Relaxed structures: GaAl3O6

One point defect at a time was put into GaAl3O6: Al vacancy (site 2 of 3); Ga vacancy. The perfect cell has 40 atoms. Its lattice was held, and the atoms relaxed.

A neutral Al vacancy (site 2 of 3) in GaAl3O6 (R3), 40-atom cell, spin-polarized, relaxed in PBE (VASP):
{"group": "R3", "cell": {"a": 9.744, "c": 13.245}, "sites": [["Al", "3a", 0, 0, 0.3522], ["Al", "3a", 0, 0, 0.6607], ["Al", "9b", 0.1661, 0.337, 0.6831], ["Al", "9b", 0.1669, 0.3355, 0.1867], ["Al", "9b", 0.1676, 0.8295, 0.9818], ["Ga", "3a", 0, 0, 0.1428], ["Ga", "9b", 0.1712, 0.8245, 0.4754], ["O", "9b", 0.0044, 0.1563, 0.2535], ["O", "9b", 0.0057, 0.3531, 0.753], ["O", "9b", 0.0066, 0.1765, 0.5881], ["O", "9b", 0.0093, 0.846, 0.7404], ["O", "9b", 0.0098, 0.6753, 0.5828], ["O", "9b", 0.0148, 0.8289, 0.0804], ["O", "9b", 0.1491, 0.4696, 0.5877], ["O", "9b", 0.1722, 0.6855, 0.084]]}
